Relaxed structures: Ta2CrSe4Te2

In Ta2CrSe4Te2, one Ta atom in 8 (site 1 of 2) was replaced by In or Bi. All runs used one cell of 36 atoms, in which the atoms and the lattice relaxed.

Ta2CrSe4Te2 (P3m1), not the ground state, relaxed in rVV10 (doubtful):
{"group": "P3m1", "cell": {"a": 3.503, "c": 20.473}, "sites": [["Cr", "1a", 0, 0, 0.9985], ["Se", "1a", 0, 0, 0.2444], ["Se", "1a", 0, 0, 0.4096], ["Se", "1b", "1/3", "2/3", 0.5632], ["Se", "1b", "1/3", "2/3", 0.7284], ["Ta", "1a", 0, 0, 0.6458], ["Ta", "1b", "1/3", "2/3", 0.3271], ["Te", "1b", "1/3", "2/3", 0.0829], ["Te", "1b", "1/3", "2/3", 0.9141]]}

In substituting for Ta (site 1 of 2) in Ta2CrSe4Te2 (P3m1), 1 in 8, spin-polarized, relaxed in rVV10 (doubtful):
{"group": "P3m1", "cell": {"a": 7.173, "c": 20.38}, "sites": [["Cr", "1a", 0, 0, 0.002], ["Cr", "3d", 0.5095, 0.019, 0.0015], ["In", "1a", 0, 0, 0.3848], ["Se", "1a", 0, 0, 0.5936], ["Se", "1a", 0, 0, 0.7517], ["Se", "1c", "2/3", "1/3", 0.2685], ["Se", "1c", "2/3", "1/3", 0.4244], ["Se", "3d", 0.1621, 0.3243, 0.2697], ["Se", "3d", 0.1882, 0.3765, 0.441], ["Se", "3d", 0.5008, 0.0015, 0.7558], ["Se", "3d", 0.5024, 0.0047, 0.5909], ["Ta", "1c", "2/3", "1/3", 0.674], ["Ta", "3d", 0.0244, 0.5122, 0.3455], ["Ta", "3d", 0.1736, 0.3471, 0.6728], ["Te", "1c", "2/3", "1/3", 0.0913], ["Te", "1c", "2/3", "1/3", 0.9115], ["Te", "3d", 0.1685, 0.337, 0.9182], ["Te", "3d", 0.1691, 0.3383, 0.0854]]}

Bi substituting for Ta (site 1 of 2) in Ta2CrSe4Te2 (P3m1), 1 in 8, spin-polarized, relaxed in rVV10 (doubtful):
{"group": "P3m1", "cell": {"a": 7.206, "c": 20.388}, "sites": [["Bi", "1a", 0, 0, 0.3707], ["Cr", "1a", 0, 0, 0.0011], ["Cr", "3d", 0.5009, 0.0019, 0.0012], ["Se", "1a", 0, 0, 0.5946], ["Se", "1a", 0, 0, 0.7519], ["Se", "1c", "2/3", "1/3", 0.2708], ["Se", "1c", "2/3", "1/3", 0.4273], ["Se", "3d", 0.1727, 0.3454, 0.2678], ["Se", "3d", 0.188, 0.3761, 0.4419], ["Se", "3d", 0.501, 0.002, 0.7561], ["Se", "3d", 0.5024, 0.0047, 0.5917], ["Ta", "1c", "2/3", "1/3", 0.6745], ["Ta", "3d", 0.0226, 0.5113, 0.3489], ["Ta", "3d", 0.1738, 0.3476, 0.6734], ["Te", "1c", "2/3", "1/3", 0.0866], ["Te", "1c", "2/3", "1/3", 0.9159], ["Te", "3d", 0.1667, 0.3334, 0.9164], ["Te", "3d", 0.1671, 0.3342, 0.086]]}
